Relaxed structures: ScGaAl2O6

In ScGaAl2O6, one Ga atom in 4 was replaced by Si or Sn. All runs used one cell of 40 atoms, in which the atoms and the lattice relaxed.

Si substituting for Ga in ScGaAl2O6 (R3), 1 in 4, spin-polarized, relaxed in LDA (VASP):
{"group": "R3", "cell": {"a": 9.856, "c": 13.24}, "sites": [["Al", "3a", 0, 0, 0.3476], ["Al", "3a", 0, 0, 0.6499], ["Al", "9b", 0.0029, 0.5048, 0.3503], ["Al", "9b", 0.0033, 0.5024, 0.651], ["Ga", "9b", 0.0014, 0.5016, 0.8604], ["O", "9b", 0.0088, 0.3135, 0.0758], ["O", "9b", 0.0101, 0.815, 0.0811], ["O", "9b", 0.0147, 0.6803, 0.5902], ["O", "9b", 0.015, 0.8665, 0.7534], ["O", "9b", 0.0163, 0.1793, 0.5896], ["O", "9b", 0.1586, 0.0067, 0.2534], ["O", "9b", 0.1615, 0.007, 0.9157], ["O", "9b", 0.1783, 0.1483, 0.414], ["Sc", "3a", 0, 0, 0.1357], ["Sc", "9b", 0.0041, 0.4995, 0.1366], ["Si", "3a", 0, 0, 0.8523]]}

Sn substituting for Ga in ScGaAl2O6 (R3), 1 in 4, relaxed in LDA (VASP):
{"group": "R3", "cell": {"a": 9.933, "c": 13.479}, "sites": [["Al", "3a", 0, 0, 0.3468], ["Al", "3a", 0, 0, 0.6511], ["Al", "9b", 0.0026, 0.5001, 0.3485], ["Al", "9b", 0.1682, 0.338, 0.9869], ["Ga", "9b", 0.0002, 0.4986, 0.8613], ["O", "9b", 0.0092, 0.8524, 0.7427], ["O", "9b", 0.0109, 0.3188, 0.0826], ["O", "9b", 0.011, 0.8203, 0.0759], ["O", "9b", 0.0119, 0.1725, 0.5879], ["O", "9b", 0.0138, 0.6753, 0.5859], ["O", "9b", 0.1407, 0.4625, 0.5883], ["O", "9b", 0.1526, 0.0005, 0.2552], ["O", "9b", 0.1771, 0.1482, 0.4125], ["Sc", "3a", 0, 0, 0.1375], ["Sc", "9b", 0.0076, 0.5044, 0.1377], ["Sn", "3a", 0, 0, 0.8689]]}
